Relaxed structures: Nb2CN

One point defect at a time was put into Nb2CN: N vacancy; C-on-N antisite; Nb vacancy (next to 4 C and 2 N). The perfect cell has 32 atoms. Its lattice was held, and the atoms relaxed.

Nb2CN (Pmm2), relaxed in PBEsol:
{"group": "Pmm2", "cell": {"a": 2.846, "b": 2.984, "c": 5.16}, "sites": [["C", "1b", 0, 0.5, 0.3307], ["N", "1a", 0, 0, 0.8358], ["Nb", "1c", 0.5, 0, 0.4992], ["Nb", "1d", 0.5, 0.5, 0.0009]]}

A neutral N vacancy in Nb2CN (Pmm2), 32-atom cell, relaxed in PBEsol:
{"group": "Fmm2", "cell": {"a": 11.385, "b": 11.934, "c": 10.32}, "sites": [["C", "8c", 0, 0.1236, 0.1676], ["C", "8c", 0, 0.1249, 0.663], ["C", "16e", 0.2498, 0.1256, 0.6646], ["N", "4a", 0, 0, 0.9181], ["N", "8b", 0.25, 0.25, 0.4187], ["N", "8c", 0, 0.2497, 0.4184], ["N", "8d", 0.2494, 0, 0.4178], ["Nb", "8d", 0.1248, 0, 0.7494], ["Nb", "8d", 0.1268, 0, 0.2477], ["Nb", "16e", 0.1246, 0.2496, 0.2502], ["Nb", "16e", 0.1247, 0.1246, 0.0001], ["Nb", "16e", 0.1273, 0.1269, 0.5015]]}

A neutral C-on-N antisite in Nb2CN (Pmm2), 32-atom cell, relaxed in PBEsol:
{"group": "Fmm2", "cell": {"a": 11.385, "b": 11.934, "c": 10.32}, "sites": [["C", "4a", 0, 0, 0.4177], ["C", "8c", 0, 0.1252, 0.1644], ["C", "8c", 0, 0.1255, 0.666], ["C", "16e", 0.2499, 0.1253, 0.166], ["N", "4a", 0, 0, 0.9178], ["N", "8b", 0.25, 0.25, 0.4171], ["N", "8c", 0, 0.2494, 0.9181], ["N", "8d", 0.249, 0, 0.918], ["Nb", "8d", 0.1247, 0, 0.2493], ["Nb", "8d", 0.125, 0, 0.7497], ["Nb", "16e", 0.1248, 0.1251, 0.5007], ["Nb", "16e", 0.125, 0.1249, 0.0001], ["Nb", "16e", 0.1251, 0.2498, 0.2497]]}

A neutral Nb vacancy (next to 4 C and 2 N) in Nb2CN (Pmm2), 32-atom cell, relaxed in PBEsol:
{"group": "Fmm2", "cell": {"a": 11.385, "b": 11.934, "c": 10.32}, "sites": [["C", "16e", 0.1263, 0.1229, 0.7927], ["C", "16e", 0.1294, 0.138, 0.2822], ["N", "8d", 0.1256, 0, 0.0421], ["N", "8d", 0.1283, 0, 0.5539], ["N", "16e", 0.1216, 0.2494, 0.5429], ["Nb", "4a", 0, 0, 0.8754], ["Nb", "8b", 0.25, 0.25, 0.3781], ["Nb", "8c", 0, 0.1215, 0.6259], ["Nb", "8c", 0, 0.128, 0.1285], ["Nb", "8c", 0, 0.2484, 0.3707], ["Nb", "8d", 0.2398, 0, 0.3744], ["Nb", "16e", 0.2498, 0.1227, 0.1247]]}
